Relaxed structures: La4Ti3O12

Hydrostatic pressure was applied to La4Ti3O12. The atoms and the lattice relaxed at each pressure.

La4Ti3O12 (R-3), at 3 GPa, relaxed in HSE06 (VASP):
{"group": "R-3", "cell": {"a": 5.517, "c": 25.949}, "sites": [["La", "6c", 0, 0, 0.1342], ["La", "6c", 0, 0, 0.2875], ["O", "18f", 0.0007, 0.442, 0.7079], ["O", "18f", 0.0067, 0.4369, 0.8777], ["Ti", "3a", 0, 0, 0], ["Ti", "6c", 0, 0, 0.4245]]}

La4Ti3O12 (R-3), at 3 GPa, relaxed in PBEsol (Quantum ESPRESSO):
{"group": "R-3", "cell": {"a": 5.506, "c": 25.774}, "sites": [["La", "6c", 0, 0, 0.1337], ["La", "6c", 0, 0, 0.2876], ["O", "18f", 0.0003, 0.4423, 0.2918], ["O", "18f", 0.0094, 0.5704, 0.8771], ["Ti", "3a", 0, 0, 0], ["Ti", "6c", 0, 0, 0.4251]]}

La4Ti3O12 (R-3), at 3 GPa, relaxed in r2SCAN (VASP):
{"group": "R-3", "cell": {"a": 5.538, "c": 26.003}, "sites": [["La", "6c", 0, 0, 0.1341], ["La", "6c", 0, 0, 0.2874], ["O", "18f", 0.0002, 0.4422, 0.7081], ["O", "18f", 0.0079, 0.438, 0.8774], ["Ti", "3a", 0, 0, 0], ["Ti", "6c", 0, 0, 0.4246]]}

La4Ti3O12 (R-3), at 6 GPa, relaxed in HSE06 (VASP):
{"group": "R-3", "cell": {"a": 5.491, "c": 25.77}, "sites": [["La", "6c", 0, 0, 0.134], ["La", "6c", 0, 0, 0.2875], ["O", "18f", 0.0002, 0.4433, 0.7081], ["O", "18f", 0.0081, 0.4394, 0.8774], ["Ti", "3a", 0, 0, 0], ["Ti", "6c", 0, 0, 0.4248]]}

La4Ti3O12 (R-3), at 6 GPa, relaxed in PBEsol (Quantum ESPRESSO):
{"group": "R-3", "cell": {"a": 5.48, "c": 25.6}, "sites": [["La", "6c", 0, 0, 0.1334], ["La", "6c", 0, 0, 0.2877], ["O", "18f", 0.0008, 0.5566, 0.2917], ["O", "18f", 0.0108, 0.4415, 0.8769], ["Ti", "3a", 0, 0, 0], ["Ti", "6c", 0, 0, 0.4254]]}

La4Ti3O12 (R-3), at 6 GPa, relaxed in r2SCAN (VASP):
{"group": "R-3", "cell": {"a": 5.512, "c": 25.827}, "sites": [["La", "6c", 0, 0, 0.1338], ["La", "6c", 0, 0, 0.2875], ["O", "18f", 0.0002, 0.4437, 0.2918], ["O", "18f", 0.0092, 0.5687, 0.8771], ["Ti", "3a", 0, 0, 0], ["Ti", "6c", 0, 0, 0.4249]]}

La4Ti3O12 (R-3), at 12 GPa, relaxed in HSE06 (VASP):
{"group": "R-3", "cell": {"a": 5.444, "c": 25.46}, "sites": [["La", "6c", 0, 0, 0.1336], ["La", "6c", 0, 0, 0.2876], ["O", "18f", 0.0006, 0.5543, 0.2917], ["O", "18f", 0.0106, 0.4439, 0.8769], ["Ti", "3a", 0, 0, 0], ["Ti", "6c", 0, 0, 0.4254]]}

La4Ti3O12 (R-3), at 12 GPa, relaxed in PBEsol (Quantum ESPRESSO):
{"group": "R-3", "cell": {"a": 5.432, "c": 25.3}, "sites": [["La", "6c", 0, 0, 0.1329], ["La", "6c", 0, 0, 0.2879], ["O", "18f", 0.0017, 0.5543, 0.2915], ["O", "18f", 0.0133, 0.4457, 0.8764], ["Ti", "3a", 0, 0, 0], ["Ti", "6c", 0, 0, 0.426]]}

La4Ti3O12 (R-3), at 12 GPa, relaxed in r2SCAN (VASP):
{"group": "R-3", "cell": {"a": 5.464, "c": 25.519}, "sites": [["La", "6c", 0, 0, 0.1334], ["La", "6c", 0, 0, 0.2877], ["O", "18f", 0.001, 0.4469, 0.2916], ["O", "18f", 0.0117, 0.5669, 0.8767], ["Ti", "3a", 0, 0, 0], ["Ti", "6c", 0, 0, 0.4255]]}
